Y2Pt3PdZn2 (P3m1)

Y2Pt3PdZn2 was built from Y2Pt3PdGa2 (P3m1) by replacing Ga by Zn.

Method
Structure relaxed by r2SCAN in our DFT code. Relaxed separately: PBEsol (our DFT code), the machine-learned potential PET-OMAD-S and N12 (VASP).

Computing times, on virtual CPUs of a shared AMD EPYC server
Method | k-points | One run
r2SCAN (our DFT code) | 10×10×4 | 95 s on 1 CPU
PBEsol (our DFT code) | 10×10×4 | 57 s on 1 CPU
N12 (VASP) | 10×10×4 | not given
r2SCAN+SOC (our DFT code) | 10×10×4 | 2 min on 2 CPUs
PET-OMAD-S | n/a | under 1 s on 1 CPU
One run is the wall time to compute the 8-atom cell from scratch, at fixed geometry with those k-points, plus any analysis of its bands, orbitals and charges, which differs between methods.

N12 is a nonseparable gradient functional of the Minnesota family, fitted to molecules and solids. The density of states is a broadened average over interpolated bands, and can be 20% or more from the value at the Fermi level itself.

Structure
The crystal is trigonal (P3m1). Its primitive cell in extended XYZ format, in Å:
8
Lattice="4.3638 0 0 -2.1819 3.7791 0 0 0 8.9933" pbc="T T T"
Zn 2.182 1.26 2.247
Zn 2.182 1.26 6.79
Y 0 0 0.002
Y 0 2.519 4.467
Pd 0 0 5.995
Pt 0 0 3.012
Pt 0 2.519 1.492
Pt 0 2.519 7.449

Stability
At 0 K, PBEsol finds no imaginary vibration at the zone centre.

Properties
Property | Method and value
Formation energy (eV/atom) | r2SCAN gives −1.008, PBEsol gives −0.908, PET-OMAD-S gives −0.908, N12 gives −0.853
Volume per atom (Å³) | r2SCAN gives 18.54, PBEsol gives 18.12, PET-OMAD-S gives 18.15, N12 gives 18.27
Bulk modulus (GPa) | r2SCAN gives 129, PBEsol gives 134, PET-OMAD-S gives 124
Density of states at E_F (states/eV per atom) | r2SCAN gives 0.37, PBEsol gives 0.39, N12 gives 0.40
Shear modulus (GPa) | r2SCAN gives 46, PBEsol gives 47, PET-OMAD-S gives 43
Debye temperature from elasticity (K) | r2SCAN gives 255, PBEsol gives 258, PET-OMAD-S gives 246
Highest phonon at Γ (cm⁻¹) | PBEsol gives 199, PET-OMAD-S gives 195

It has no band gap in r2SCAN.